Relaxed structures from a DFT study of SiGe (F-43m) with Bi on 1.56% of the Ge sites (3.7×10²⁰ cm⁻³); ordered alloy, periodic array of neutral dopants, at the undoped r2SCAN lattice

They can include metastable forms, forms that only their symmetry keeps from distorting, and reference structures, such as a clean host or a free molecule. Many lattices were held, and may come from another functional.

A doped cell (1 Bi, 63 Ge and 64 Si atoms), relaxed in r2SCAN on the undoped crystal's lattice:
128
Lattice="0 11.0936 11.0936 11.0936 0 11.0936 11.0936 11.0936 0" pbc="T T T"
Bi 0 0 0
Si 4.177 4.177 1.393
Si 6.917 6.917 1.393
Si 1.521 1.521 1.521
Si 9.572 9.572 1.521
Si 4.177 1.393 4.177
Si 1.393 4.177 4.177
Si 6.933 4.161 4.161
Si 4.161 6.933 4.161
Si 9.7 6.917 4.177
Si 6.917 9.7 4.177
Si 12.48 9.708 4.172
Si 9.708 12.48 4.172
Ge 5.547 5.547 5.547
Ge 8.32 8.32 5.55
Ge 13.867 13.867 5.55
Ge 13.87 8.317 5.55
Ge 11.094 11.094 5.556
Ge 8.317 13.87 5.55
Si 6.917 1.393 6.917
Si 4.161 4.161 6.933
Si 9.7 4.177 6.917
Si 1.393 6.917 6.917
Si 6.933 6.933 6.933
Si 12.48 6.935 6.935
Si 4.177 9.7 6.917
Si 9.705 9.705 6.937
Si 15.253 9.707 6.935
Si 6.935 12.48 6.935
Si 12.482 12.482 6.937
Si 9.707 15.253 6.935
Ge 8.32 5.55 8.32
Ge 13.87 5.55 8.317
Ge 5.55 8.32 8.32
Ge 11.095 8.32 8.32
Ge 16.637 8.317 8.317
Ge 8.32 11.095 8.32
Ge 13.867 11.092 8.32
Ge 5.55 13.87 8.317
Ge 11.092 13.867 8.32
Ge 16.637 13.867 8.32
Ge 8.317 16.637 8.317
Ge 13.867 16.637 8.32
Si 9.572 1.521 9.572
Si 1.521 9.572 9.572
Si 6.917 4.177 9.7
Si 12.48 4.172 9.708
Si 4.177 6.917 9.7
Si 9.705 6.937 9.705
Si 15.253 6.935 9.707
Si 6.937 9.705 9.705
Si 12.48 9.707 9.707
Si 18.015 9.708 9.708
Si 4.172 12.48 9.708
Si 9.707 12.48 9.707
Si 15.25 12.482 9.705
Si 12.482 15.25 9.705
Si 6.935 15.253 9.707
Si 9.708 18.015 9.708
Ge 11.094 5.556 11.094
Ge 8.32 8.32 11.095
Ge 13.867 8.32 11.092
Ge 5.556 11.094 11.094
Ge 11.094 11.094 11.094
Ge 16.631 11.094 11.094
Ge 8.32 13.867 11.092
Ge 13.867 13.867 11.095
Ge 19.376 13.905 11.107
Ge 11.094 16.631 11.094
Ge 16.64 16.64 11.099
Ge 13.905 19.376 11.107
Si 9.708 4.172 12.48
Si 6.935 6.935 12.48
Si 12.482 6.937 12.482
Si 4.172 9.708 12.48
Si 9.707 9.707 12.48
Si 15.25 9.705 12.482
Si 6.937 12.482 12.482
Si 12.48 12.48 12.48
Si 18.015 12.48 12.48
Si 9.705 15.25 12.482
Si 15.253 15.253 12.48
Si 12.48 18.015 12.48
Ge 13.867 5.55 13.867
Ge 8.317 5.55 13.87
Ge 5.55 8.317 13.87
Ge 11.092 8.32 13.867
Ge 16.637 8.32 13.867
Ge 8.32 11.092 13.867
Ge 13.867 11.095 13.867
Ge 19.376 11.107 13.905
Ge 5.55 13.867 13.867
Ge 11.095 13.867 13.867
Ge 16.637 13.87 13.87
Ge 22.174 13.905 13.905
Ge 8.32 16.637 13.867
Ge 13.87 16.637 13.87
Ge 11.107 19.376 13.905
Ge 13.905 22.174 13.905
Si 12.482 9.705 15.25
Si 9.705 12.482 15.25
Si 9.707 6.935 15.253
Si 6.935 9.707 15.253
Si 15.253 12.48 15.253
Si 12.48 15.253 15.253
Si 18.027 15.254 15.254
Si 15.254 18.027 15.254
Ge 8.317 8.317 16.637
Ge 13.867 8.32 16.637
Ge 11.094 11.094 16.631
Ge 16.64 11.099 16.64
Ge 8.32 13.867 16.637
Ge 13.87 13.87 16.637
Ge 11.099 16.64 16.64
Ge 16.64 16.64 16.64
Ge 22.182 16.64 16.64
Ge 16.64 22.182 16.64
Si 9.708 9.708 18.015
Si 12.48 12.48 18.015
Si 15.254 15.254 18.027
Si 18.027 18.027 18.027
Ge 13.905 11.107 19.376
Ge 11.107 13.905 19.376
Ge 22.174 19.376 19.376
Ge 19.376 22.174 19.376
Ge 13.905 13.905 22.174
Ge 16.64 16.64 22.182
Ge 19.376 19.376 22.174
